Co2NiCu2 (R3m)

The starting structure is that of Co (Fm-3m), with 2/5 of the Co replaced by Cu and 1/5 of the Co replaced by Ni in one ordered arrangement.

How was it computed?
The geometry is from PBEsol (VASP, 500 eV cutoff) under symmetry constraints. Single-point runs followed with LAK (VASP). Values from the machine-learned potential MACE-MPA-0 follow a separate relaxation.

Computing times, on virtual CPUs of a shared server
Method | k-points | One run
PBEsol (VASP) | 16×16×16 | 2.9 min on 12 CPUs
LAK (VASP) | 16×16×16 | 16 min on 16 CPUs
MACE-MPA-0 | n/a | under 1 s on 1 CPU
One run is the wall time to compute the 5-atom cell from scratch, at fixed geometry with those k-points, plus any analysis of its bands, orbitals and charges, which differs between methods.

The density of states is a broadened average over interpolated bands, and can be 20% or more from the value at the Fermi level itself. The spins were started parallel, and another order may lie lower. The k-mesh alone can make changes of about 3% in the density of states, so its trend here is hardly resolved.

Where are the atoms?
data_Co2NiCu2
_symmetry_space_group_name_H-M 'R3m'
_symmetry_Int_Tables_number 160
_cell_length_a 2.469
_cell_length_b 2.469
_cell_length_c 30.476
_cell_angle_alpha 90
_cell_angle_beta 90
_cell_angle_gamma 120
loop_
_atom_site_label
_atom_site_fract_x
_atom_site_fract_y
_atom_site_fract_z
Co1 0 0 0.7973
Co2 0 0 0.4007
Ni1 0 0 0.0018
Cu1 0 0 0.6011
Cu2 0 0 0.1991

What does the calculation predict?
Property | Method and value
Formation energy (eV/atom) | PBEsol gives 0.029, MACE-MPA-0 gives 0.018
Spin moment per atom (μB) | PBEsol gives 0.71, LAK gives 0.86
Volume per atom (Å³) | PBEsol gives 10.72, MACE-MPA-0 gives 11.34
Bulk modulus (GPa) | MACE-MPA-0 gives 169
Density of states at E_F (states/eV per atom) | PBEsol gives 0.76, LAK gives 0.60

It has no band gap in PBEsol, and the states at the Fermi level are mainly Co d and Ni d.

What is known of its stability?
At 0 K, MACE-MPA-0 finds no imaginary vibration in a supercell of 80 atoms. In PBEsol it is unstable against its elements.